CuAgHgI4 (I-4)

This crystal was derived from Ag2HgI4 (I-42m) by replacing 50% of the Ag by Cu in an ordered pattern.

Method
Our DFT code relaxed the cell in HSE06, with our DFT code's soft PAW datasets, plane waves to 420 eV, Gaussian smearing of 0.02 eV. A copy was also relaxed with r2SCAN (our DFT code) and the machine-learned potential SevenNet-l3i5.

Computing times, on virtual CPUs of a shared AMD EPYC server
Method | k-points | One run
HSE06 (our DFT code) | 6×6×6 | 59 s on 8 CPUs
r2SCAN (our DFT code) | 6×6×6 | 1.7 min on 1 CPU
r2SCAN+D3(BJ) (our DFT code) | 6×6×6 | 56 s on 1 CPU
HISS (our DFT code) | 3×3×3 | 48 s on 2 CPUs
SevenNet-l3i5 | n/a | under 1 s on 1 CPU
One run is the wall time to compute the 7-atom cell from scratch, at fixed geometry with those k-points, plus any analysis of its bands, orbitals and charges, which differs between methods. Semilocal runs correct the energies, forces and stresses of HISS (our DFT code) for a coarse k-mesh, and a single run's time leaves them out.

Spin-orbit coupling is left out of the properties listed below, though the crystal holds Hg and I. The formation energy's elemental references include the I2 molecule.

Properties
Property | Method and value
Band gap (eV) | HSE06 gives 2.11, r2SCAN gives 1.09
Formation energy (eV/atom) | HSE06 gives −0.486, r2SCAN gives −0.444, SevenNet-l3i5 gives −0.368
Volume per atom (Å³) | HSE06 gives 37.05, r2SCAN gives 35.81, SevenNet-l3i5 gives 37.80
Bulk modulus (GPa) | SevenNet-l3i5 gives 9

In HSE06 the gap is direct. The tight-binding model GFN1-xTB disagrees on the band gap, giving 3.06 eV. rVV10 in the program VASP disagrees on the band gap, giving 0.46 eV.

Stability
At 0 K, HSE06 finds no imaginary vibration at the zone centre.

Structure
The crystal is tetragonal (I-4). Its primitive cell in JSON:
{"lattice_angstrom": [[-3.2077, 3.2077, 6.3021], [3.2077, -3.2077, 6.3021], [3.2077, 3.2077, -6.3021]], "species": ["Cu", "Ag", "I", "I", "I", "I", "Hg"], "fractional": [[0.25, 0.75, 0.5], [0.75, 0.25, 0.5], [0.1459, 0.6304, 0.0295], [0.3696, 0.3991, 0.5155], [0.6009, 0.1164, 0.9705], [0.8836, 0.8541, 0.4845], [0.0, 0.0, 0.0]]}